Relaxed structures: HfTaNbN3

One point defect at a time was put into HfTaNbN3: Nb vacancy; Ta vacancy. The perfect cell has 24 atoms. Its lattice was held, and the atoms relaxed.

A neutral Nb vacancy in HfTaNbN3 (P21/m), 24-atom cell, relaxed in PBEsol (VASP):
23
Lattice="0 -6.1823 0 5.5099 -3.0911 0.0118 0.0171 3.0911 7.6218" pbc="T T T"
Ta 1.225 -3.864 0.022
Ta 1.292 -0.773 0.165
N 2.334 -5.368 1.224
N 4.917 -3.864 1.163
N 2.334 -2.36 1.224
N 5.108 -6.955 1.358
Hf 3.267 -6.955 2.45
Hf 3.293 -3.864 2.56
Nb 0.455 -2.177 2.561
Nb 0.455 0.632 2.561
N 4.123 -5.451 3.817
N 1.394 -3.864 3.775
N 4.123 -2.277 3.817
N 1.488 -0.773 3.816
Nb 5.086 -6.955 5.101
Hf 2.301 -2.314 5.108
Hf 2.301 0.769 5.108
N 3.12 -3.864 6.397
N 0.504 -2.334 6.363
N 3.226 -0.773 6.432
N 0.504 0.789 6.363
Ta 4.226 -5.283 7.525
Ta 4.226 -2.445 7.525

A neutral Ta vacancy in HfTaNbN3 (P21/m), 24-atom cell, relaxed in PBEsol (VASP):
23
Lattice="0 -6.1823 0 5.5099 -3.0911 0.0118 0.0171 3.0911 7.6218" pbc="T T T"
Ta 1.27 -0.78 0.108
N 2.309 -5.485 1.249
N 2.312 -2.252 1.24
N 4.976 -6.956 1.255
N 5.001 -3.858 1.301
Hf 3.138 -3.865 2.443
Nb 0.439 -2.401 2.549
Nb 0.431 -5.326 2.592
Hf 3.209 -0.779 2.598
N 4.098 -5.368 3.832
N 4.028 -2.364 3.788
N 1.381 -0.767 3.828
N 1.473 -3.857 3.851
Nb 5.097 -7.028 4.958
Nb 5.074 -3.754 5.102
Hf 2.237 -2.29 5.209
Hf 2.284 0.75 5.193
N 0.424 -2.363 6.344
N 3.184 -3.862 6.426
N 3.333 -0.77 6.366
N 0.509 0.815 6.417
Ta 4.226 -2.338 7.549
Ta 4.227 -5.37 7.577
